Sc5Pt4Ga (P4/mmm)

The starting structure is a calculated one from the Alexandria database (agm003639004).

Our DFT code relaxed the cell in r2SCAN, with our DFT code's soft PAW datasets, plane waves to 500 eV, Gaussian smearing of 0.1 eV. That geometry also served for the hybrid HSE06 (our DFT code). A copy was also relaxed with PBEsol (our DFT code) and the machine-learned potential PET-MAD-S 1.6.

Computing times, on virtual CPUs of a shared AMD EPYC server
Method | k-points | One run
r2SCAN (our DFT code) | 9×9×2 | 50 s on 1 CPU
r2SCAN (VASP) | 9×9×2 | not given
PBEsol (our DFT code) | 9×9×2 | 33 s on 1 CPU
HSE06 (our DFT code) | 9×9×2 | 38 s on 6 CPUs
PET-MAD-S 1.6 | n/a | under 1 s on 1 CPU
One run is the wall time to compute the 10-atom cell from scratch, at fixed geometry with those k-points, plus any analysis of its bands, orbitals and charges, which differs between methods.

HSE06 tends to make a metal's bands too wide and its moments too large, so a GGA is often nearer to measurement. The density of states is a broadened average over interpolated bands, and can be 20% or more from the value at the Fermi level itself.

The crystal is tetragonal (P4/mmm). Its primitive cell in POSCAR format:
Sc5Pt4Ga
1.0
3.3049 0 0
0 3.3049 0
0 0 16.4325
Sc Ga Pt
5 1 4
Direct
0 0 0
0 0 0.1982
0 0 0.8018
0 0 0.3942
0 0 0.6058
0.5 0.5 0.5
0.5 0.5 0.0998
0.5 0.5 0.9002
0.5 0.5 0.3003
0.5 0.5 0.6997

Property | Method and value
Formation energy (eV/atom) | r2SCAN gives −1.201, PBEsol gives −1.103, PET-MAD-S 1.6 gives −1.179
Volume per atom (Å³) | r2SCAN gives 17.95, PBEsol gives 17.51, PET-MAD-S 1.6 gives 17.85
Bulk modulus (GPa) | PBEsol gives 129, PET-MAD-S 1.6 gives 111
Density of states at E_F (states/eV per atom) | r2SCAN gives 0.53, HSE06 gives 0.42, PBEsol gives 0.63
Highest phonon at Γ (cm⁻¹) | PBEsol gives 277, PET-MAD-S 1.6 gives 269

It has no band gap in r2SCAN. It has none in HSE06 either.

At 0 K, PBEsol finds no imaginary vibration at the zone centre, though PET-MAD-S 1.6 finds it unstable, with imaginary vibration in a supercell of 40 atoms (down to 34i cm⁻¹).